Relaxed structures from a DFT study of interstitial Si in BN (F-43m)

They can include metastable forms and reference structures, such as a clean host or a free molecule. Learned potentials proposed many of the starting structures, and made any amorphous part.

A periodic cell (B64N64Si, charge +3, net moment 1 μB), relaxed in r2SCAN with forces of up to 0.11 eV/Å left:
129
Lattice="-7.2194 0 7.2194 0 7.2194 7.2194 -7.2194 7.2194 0" pbc="T T T"
B -5.383 5.389 0.039
B -1.875 1.861 0.07
B -7.203 7.225 0.222
B -1.819 0.024 1.838
B -3.609 1.832 1.805
B -0.006 1.834 1.833
B -5.403 3.629 1.801
B -7.21 5.42 1.829
B -5.397 7.224 1.831
N -2.704 2.728 2.704
N -4.508 4.532 2.703
N -6.313 6.331 2.709
N -8.122 8.14 2.71
B -5.353 1.848 3.549
B -3.59 0.022 3.598
B -1.805 1.82 3.611
B -3.605 3.629 3.599
B -0.007 3.599 3.594
B -7.212 3.674 3.561
B -9.023 5.441 3.612
B -5.412 5.433 3.607
B -1.842 5.391 3.58
B -7.218 7.235 3.618
B -3.636 7.225 3.592
N -4.5 2.733 4.503
N -6.314 4.531 4.507
N -2.704 4.529 4.512
N -8.121 6.334 4.51
N -4.516 6.332 4.505
N -9.923 8.14 4.507
N -6.317 8.137 4.51
N -8.122 9.936 4.506
B -3.591 1.828 5.407
Si -7.176 1.894 5.369
B -1.818 3.591 5.406
B -9.06 3.673 5.416
B -5.367 3.673 5.407
B -10.819 5.434 5.414
B -7.218 5.441 5.413
B -3.633 5.421 5.406
B -12.526 7.241 5.374
B -9.02 7.237 5.414
B -5.423 7.235 5.413
B -2.03 7.229 5.4
B -7.22 9.03 5.414
B -3.639 9.054 5.421
B -5.399 10.818 5.421
B -7.204 12.421 5.403
N -8.121 4.531 6.314
N -4.499 4.541 6.314
N -9.925 6.333 6.314
N -6.317 6.334 6.314
N -2.75 6.324 6.319
N -11.717 8.145 6.311
N -8.121 8.136 6.314
N -4.517 8.14 6.315
N -9.926 9.939 6.313
N -6.312 9.935 6.315
N -8.125 11.7 6.319
N -6.235 2.801 6.389
B -10.833 3.632 7.23
B -3.6 3.627 7.217
B -9.025 5.439 7.22
B -5.417 5.44 7.218
B -1.807 5.421 7.222
B -10.813 7.231 7.219
B -7.219 7.237 7.214
B -3.643 7.243 7.234
B -12.582 9.05 7.249
B -9.021 9.032 7.215
B -5.416 9.039 7.22
B -7.21 10.81 7.233
B -7.221 3.672 7.254
N -8.122 2.724 8.12
N -9.926 4.531 8.119
N -6.318 4.541 8.132
N -11.733 6.331 8.117
N -8.122 6.333 8.118
N -4.513 6.335 8.118
N -9.925 8.132 8.118
N -6.314 8.14 8.116
N -2.715 8.138 8.128
N -13.521 8.15 8.147
N -11.716 9.944 8.13
N -8.12 9.938 8.119
N -4.51 9.947 8.117
N -6.318 11.748 8.117
N -9.921 11.752 8.113
N -8.125 13.543 8.161
B -9.034 3.633 9.029
B -5.411 3.63 9.027
B -10.827 5.424 9.023
B -7.22 5.435 9.015
B -3.607 5.434 9.021
B -9.024 7.231 9.008
B -5.403 7.242 9.005
B -10.825 9.038 9.019
B -7.212 9.047 9.005
B -9.022 10.847 9.013
N -8.122 4.531 9.929
N -9.923 6.332 9.927
N -6.303 6.326 9.9
N -11.73 8.135 9.923
N -8.117 8.146 9.91
N -4.491 8.144 9.903
N -13.536 9.942 9.923
N -9.937 9.945 9.908
N -6.31 9.953 9.913
N -11.729 11.749 9.921
N -8.122 11.76 9.911
N -9.926 13.554 9.924
B -7.178 7.242 10.721
B -5.397 5.431 10.812
B -12.638 9.034 10.832
B -9.054 9.051 10.776
B -10.833 10.849 10.825
N -6.222 8.096 11.636
N -8.197 10.023 11.646
N -8.086 6.368 11.691
N -9.954 8.152 11.714
N -11.731 9.941 11.728
N -13.52 11.716 11.713
N -9.939 11.76 11.729
N -11.708 13.545 11.716
B -7.598 6.815 13.007
N -9.927 9.943 13.534
N -11.735 11.75 13.534
N -13.499 13.587 13.5
N -8.153 8.103 13.566

A periodic cell (B64N64Si, charge +1, net moment 1 μB), relaxed in r2SCAN with forces of up to 0.23 eV/Å left:
129
Lattice="-7.2194 0 7.2194 0 7.2194 7.2194 -7.2194 7.2194 0" pbc="T T T"
B -5.386 5.381 0.016
B -1.813 1.766 0.08
B -7.14 7.144 0.145
B -5.399 3.595 1.804
B -1.806 3.6 1.815
B -7.203 5.387 1.827
B -3.602 5.396 1.806
B -9.018 7.193 1.829
B -5.413 7.206 1.805
B -7.216 9.012 1.821
N -2.706 2.694 2.712
N -4.502 4.5 2.71
N -6.305 6.301 2.715
N -8.119 8.108 2.712
B -3.605 3.597 3.612
B -7.207 3.658 3.572
B -5.402 5.408 3.612
B -1.804 5.38 3.623
B -7.214 7.207 3.613
B -9.022 9.012 3.615
B -5.44 9.028 3.593
B -7.222 10.818 3.613
N -4.514 2.693 4.511
N -6.311 4.513 4.507
N -2.704 4.497 4.517
N -8.123 6.308 4.509
N -4.498 6.322 4.506
N -9.927 8.11 4.512
N -6.315 8.116 4.506
N -8.12 9.915 4.513
B -5.404 3.615 5.409
B -7.219 5.415 5.412
B -3.596 5.404 5.42
B -9.024 7.21 5.416
B -5.41 7.213 5.407
B -10.828 9.01 5.414
B -7.216 9.013 5.415
B -9.018 10.81 5.422
B -5.42 10.825 5.414
B -7.171 12.567 5.441
B -1.585 6.952 5.759
N -6.302 2.729 6.343
N -8.13 4.511 6.311
N -4.513 4.509 6.305
N -9.929 6.308 6.314
N -6.315 6.312 6.309
N -11.733 8.107 6.315
N -8.122 8.114 6.312
N -4.495 8.11 6.296
N -9.929 9.915 6.313
N -6.308 9.91 6.317
N -8.106 11.695 6.334
N -2.705 6.227 6.397
B -7.232 3.619 7.235
B -3.614 3.604 7.208
B -9.029 5.41 7.22
B -5.418 5.41 7.212
B -10.828 7.203 7.221
B -7.22 7.212 7.212
B -3.604 7.2 7.228
B -12.625 9.007 7.233
B -9.024 9.015 7.213
B -5.403 9.011 7.214
B -7.204 10.805 7.226
B -3.599 10.807 7.221
B -9.017 12.573 7.27
N -8.124 2.7 8.137
N -9.921 4.495 8.119
N -6.328 4.511 8.114
N -11.719 6.297 8.127
N -8.126 6.31 8.115
N -4.519 6.31 8.116
N -9.936 8.117 8.109
N -6.311 8.112 8.111
N -2.718 8.1 8.148
N -11.745 9.928 8.099
N -8.117 9.917 8.114
N -4.499 9.909 8.118
N -9.932 11.716 8.121
N -6.299 11.707 8.131
N -13.501 8.104 8.161
N -8.1 13.479 8.181
B -5.429 3.608 9.014
B -7.228 5.402 9.015
B -3.616 5.41 9.019
B -9.036 7.21 9.004
B -5.414 7.208 9.013
B -10.858 9.032 8.98
B -7.207 9.021 9.004
B -3.609 9.008 9.033
B -9.028 10.849 8.987
N -9.964 9.997 9.827
N -8.126 4.502 9.926
N -9.926 6.317 9.929
N -6.32 6.294 9.903
N -11.782 8.121 9.868
N -8.134 8.121 9.893
N -4.506 8.107 9.919
N -13.548 9.928 9.92
N -6.312 9.916 9.923
N -11.749 11.738 9.91
N -8.119 11.736 9.912
N -9.932 13.525 9.929
B -10.918 7.225 10.741
B -9.08 9.164 10.669
B -7.197 7.161 10.801
B -5.386 9.011 10.804
B -10.86 10.857 10.806
B -12.637 12.619 10.827
B -9.027 12.634 10.826
B -10.826 14.426 10.832
N -10.199 8.35 11.44
N -8.2 10.059 11.628
N -8.044 6.198 11.748
N -6.255 8.032 11.667
N -11.775 9.964 11.717
N -13.521 11.707 11.735
N -9.951 11.743 11.722
N -11.726 13.514 11.731
B -9.071 7.877 11.907
Si -7.345 8.933 12.602
B -10.899 9.071 12.603
B -9.061 10.873 12.622
B -10.832 12.625 12.636
B -12.6 14.387 12.648
N -9.907 9.888 13.511
N -11.716 11.708 13.539
N -13.502 13.498 13.566
N -8.061 7.985 13.83
